Computed properties of ZrIr2As2 (I4/mmm)

This crystal was derived from ZrCo2P2 (I4/mmm) by replacing P by As, then replacing Co by Ir.

How was it computed?
The geometry is from r2SCAN (our DFT code, 500 eV cutoff) under symmetry constraints. Values from the hybrid HSE06 (our DFT code) and the machine-learned potential MACE-MPA-0 follow a separate relaxation.

Computing times, on virtual CPUs of a shared AMD EPYC server
Method | k-points | One run
r2SCAN (our DFT code) | 11×11×11 | 61 s on 1 CPU
r2SCAN (GPAW) | 11×11×11 | not given
MS-PBEl (VASP) | 11×11×11 | not given
TPSS (VASP) | 11×11×11 | not given
HSE06 (our DFT code) | 9×9×9 | 53 s on 8 CPUs
MACE-MPA-0 | n/a | under 1 s on 1 CPU
One run is the wall time to compute the 5-atom cell from scratch, at fixed geometry with those k-points, plus any analysis of its bands, orbitals and charges, which differs between methods.

A machine-learned potential finds that this structure, once disturbed, distorts and gains at least 151 meV per atom. HSE06 tends to make a metal's bands too wide and its moments too large, so a GGA is often nearer to measurement. The density of states is a broadened average over interpolated bands, and can be 20% or more from the value at the Fermi level itself.

Where are the atoms?
The crystal is tetragonal (I4/mmm). Its primitive cell in extended XYZ format, in Å:
5
Lattice="0 -3.9186 0 -3.9186 0 0 1.9593 -1.9593 -5.6358" pbc="T T T"
As -1.959 -1.959 -1.336
As 0 -3.919 -4.3
Ir -1.959 -3.919 -2.818
Ir 0 -1.959 -2.818
Zr 0 0 0

What does the calculation predict?
Method | Formation energy (eV/atom) | Volume per atom (Å³) | Density of states at E_F (states/eV per atom) | Highest phonon at Γ (cm⁻¹)
r2SCAN | −0.290 | 17.31 | 0.40 | 282
HSE06 | −0.395 | 17.01 | 0.29 | 300
MACE-MPA-0 | −0.282 | 17.18 | n/a | 275

It has no band gap in r2SCAN, and the states at the Fermi level are mainly Zr d and Ir d. It has none in HSE06 either.

What is known of its stability?
At 0 K, r2SCAN finds a vibration that is very soft or unstable, though HSE06 finds no imaginary vibration at the zone centre.